KLiTe2 (P63/mmc)

This crystal was derived from NaLiS2 (P63/mmc; itself made from NaS by substitution) by replacing S by Te, then replacing Na by K.

PBE: plane-wave DFT (GPAW), gave the structure
HSE06: hybrid DFT (VASP), at the PBE geometry
MACE-MPA-0: machine-learned potential, relaxed for itself
r2SCAN: meta-GGA DFT (VASP), at the PBE geometry

Computing times, on virtual CPUs of a shared server
Method | k-points | One run
PBE (GPAW) | 6×6×2 | 65 s on 2 CPUs
r2SCAN (VASP) | 6×6×2 | not given
HSE06 (VASP) | 3×3×1 | not given
MACE-MPA-0 | n/a | under 1 s on 1 CPU
One run is the wall time to compute the 8-atom cell from scratch, at fixed geometry with those k-points, plus any analysis of its bands, orbitals and charges, which differs between methods.

A machine-learned potential finds that this structure, once disturbed, distorts and gains at least 88 meV per atom. Spin-orbit coupling is left out of the properties listed below, though the crystal holds Te.

{"space_group": "P63/mmc (No. 194)", "abc_angstrom": [4.958, 4.958, 13.456], "angles": [90, 90, 120], "sites": [["Li", "2c", 0.3333, 0.6667, 0.25], ["K", "2a", 0, 0, 0], ["Te", "4f", 0.6667, 0.3333, 0.147]]}

K has 6 Te at 3.48 Å; Li has 6 Te at 3.18 Å.

At 0 K, MACE-MPA-0 finds it unstable, with imaginary vibration at the zone centre (down to 31i cm⁻¹).

Band gap (eV): PBE gives 0.06, HSE06 gives 0.80, r2SCAN gives 0.31
Formation energy (eV/atom): PBE gives −0.691, MACE-MPA-0 gives −0.736
Volume per atom (Å³): PBE gives 35.81, MACE-MPA-0 gives 36.29

The PBE gap is so narrow that the bands may be crossed or inverted.